Relaxed structures: GeO2

The amount of In in GeO2 was varied, by putting it in place of one Ge atom in cells of 48, 24 and 12 atoms. In each cell the atoms and the lattice relaxed.

In substituting for Ge in GeO2 (P42/mnm), 6.25% In, relaxed in PBEsol (Quantum ESPRESSO):
{"group": "Fmmm", "cell": {"a": 11.646, "b": 12.568, "c": 12.664}, "sites": [["Ge", "4a", 0, 0, 0], ["Ge", "8c", 0, 0.25, 0.25], ["Ge", "8f", 0.25, 0.25, 0.25], ["Ge", "8g", 0.2467, 0, 0], ["Ge", "16n", 0.1249, 0, 0.246], ["Ge", "16o", 0.1264, 0.2496, 0.5], ["In", "4b", 0, 0, 0.5], ["O", "8i", 0, 0, 0.1479], ["O", "8i", 0, 0, 0.3348], ["O", "16j", 0.25, 0.25, 0.0984], ["O", "16m", 0, 0.2467, 0.4038], ["O", "16n", 0.2497, 0, 0.346], ["O", "16o", 0.1235, 0.0975, 0], ["O", "16o", 0.1392, 0.102, 0.5], ["O", "32p", 0.125, 0.1536, 0.2478]]}

In substituting for Ge in GeO2 (P42/mnm), 12.5% In, relaxed in PBEsol (Quantum ESPRESSO):
{"group": "Immm", "cell": {"a": 6.318, "b": 6.413, "c": 11.73}, "sites": [["Ge", "2b", 0, 0.5, 0.5], ["Ge", "4i", 0, 0, 0.1232], ["Ge", "4i", 0, 0, 0.3712], ["Ge", "4j", 0, 0.5, 0.2535], ["In", "2d", 0, 0.5, 0], ["O", "4g", 0, 0.1812, 0], ["O", "4h", 0, 0.1897, 0.5], ["O", "8l", 0, 0.1944, 0.2465], ["O", "8m", 0.1913, 0.5, 0.3769], ["O", "8m", 0.2054, 0.5, 0.14]]}

In substituting for Ge in GeO2 (P42/mnm), 25% In, relaxed in PBEsol (Quantum ESPRESSO):
{"group": "Immm", "cell": {"a": 5.997, "b": 6.334, "c": 6.554}, "sites": [["Ge", "2c", 0, 0, 0.5], ["Ge", "4e", 0.2458, 0.5, 0.5], ["In", "2d", 0, 0.5, 0], ["O", "4i", 0, 0, 0.1871], ["O", "4j", 0, 0.5, 0.3177], ["O", "8n", 0.2265, 0.2025, 0.5]]}
